Relaxed structures: SrAu2Te2

In SrAu2Te2, every Sr atom was replaced by Ca or Ba. Each began in the structure of SrAu2Te2, and the atoms and the lattice relaxed within its symmetry.

SrAu2Te2 (P-3m1), relaxed in rev-vdW-DF2 (Quantum ESPRESSO):
{"group": "P-3m1", "cell": {"a": 4.719, "c": 7.729}, "sites": [["Au", "2d", "1/3", "2/3", 0.2493], ["Sr", "1a", 0, 0, 0], ["Te", "2d", "1/3", "2/3", 0.7104]]}

SrAu2Te2 (P-3m1), relaxed in LDA (VASP):
{"group": "P-3m1", "cell": {"a": 4.625, "c": 7.472}, "sites": [["Au", "2d", "1/3", "2/3", 0.2593], ["Sr", "1a", 0, 0, 0], ["Te", "2d", "1/3", "2/3", 0.7083]]}

SrAu2Te2 (P-3m1), relaxed in optPBE-vdW (VASP):
{"group": "P-3m1", "cell": {"a": 4.749, "c": 8.023}, "sites": [["Au", "2d", "1/3", "2/3", 0.2457], ["Sr", "1a", 0, 0, 0], ["Te", "2d", "1/3", "2/3", 0.7163]]}

CaAu2Te2 (P-3m1), unstable to distortion according to a learned potential, relaxed in rev-vdW-DF2 (Quantum ESPRESSO):
{"group": "P-3m1", "cell": {"a": 4.661, "c": 7.532}, "sites": [["Au", "2d", "1/3", "2/3", 0.2219], ["Ca", "1a", 0, 0, 0], ["Te", "2d", "1/3", "2/3", 0.7135]]}

CaAu2Te2 (P-3m1), unstable to distortion according to a learned potential, relaxed in LDA (VASP):
{"group": "P-3m1", "cell": {"a": 4.571, "c": 7.273}, "sites": [["Au", "2d", "1/3", "2/3", 0.2296], ["Ca", "1a", 0, 0, 0], ["Te", "2d", "1/3", "2/3", 0.7116]]}

CaAu2Te2 (P-3m1), unstable to distortion according to a learned potential, relaxed in optPBE-vdW (VASP):
{"group": "P-3m1", "cell": {"a": 4.689, "c": 7.813}, "sites": [["Au", "2d", "1/3", "2/3", 0.22], ["Ca", "1a", 0, 0, 0], ["Te", "2d", "1/3", "2/3", 0.7191]]}

BaAu2Te2 (P-3m1), relaxed in rev-vdW-DF2 (Quantum ESPRESSO):
{"group": "P-3m1", "cell": {"a": 4.776, "c": 7.894}, "sites": [["Au", "2d", "1/3", "2/3", 0.287], ["Ba", "1a", 0, 0, 0], ["Te", "2d", "1/3", "2/3", 0.7118]]}

BaAu2Te2 (P-3m1), relaxed in LDA (VASP):
{"group": "P-3m1", "cell": {"a": 4.669, "c": 7.645}, "sites": [["Au", "2d", "1/3", "2/3", 0.2954], ["Ba", "1a", 0, 0, 0], ["Te", "2d", "1/3", "2/3", 0.7105]]}

BaAu2Te2 (P-3m1), relaxed in optPBE-vdW (VASP):
{"group": "P-3m1", "cell": {"a": 4.806, "c": 8.179}, "sites": [["Au", "2d", "1/3", "2/3", 0.2776], ["Ba", "1a", 0, 0, 0], ["Te", "2d", "1/3", "2/3", 0.7156]]}

CaAu2Te2 (P-3m1), held on the lattice of SrAu2Te2, relaxed in r2SCAN+D3(BJ) (VASP):
{"group": "P-3m1", "cell": {"a": 4.666, "c": 7.787}, "sites": [["Au", "2d", "1/3", "2/3", 0.2278], ["Ca", "1a", 0, 0, 0], ["Te", "2d", "1/3", "2/3", 0.7253]]}

CaAu2Te2 (P-3m1), held on the lattice of SrAu2Te2, relaxed in rev-vdW-DF2 (Quantum ESPRESSO):
{"group": "P-3m1", "cell": {"a": 4.719, "c": 7.731}, "sites": [["Au", "2d", "1/3", "2/3", 0.2188], ["Ca", "1a", 0, 0, 0], ["Te", "2d", "1/3", "2/3", 0.7217]]}

CaAu2Te2 (P-3m1), held on the lattice of SrAu2Te2, relaxed in LDA (VASP):
{"group": "P-3m1", "cell": {"a": 4.625, "c": 7.469}, "sites": [["Au", "2d", "1/3", "2/3", 0.2264], ["Ca", "1a", 0, 0, 0], ["Te", "2d", "1/3", "2/3", 0.7188]]}

CaAu2Te2 (P-3m1), held on the lattice of SrAu2Te2, relaxed in optPBE-vdW (VASP):
{"group": "P-3m1", "cell": {"a": 4.749, "c": 8.024}, "sites": [["Au", "2d", "1/3", "2/3", 0.2158], ["Ca", "1a", 0, 0, 0], ["Te", "2d", "1/3", "2/3", 0.7277]]}
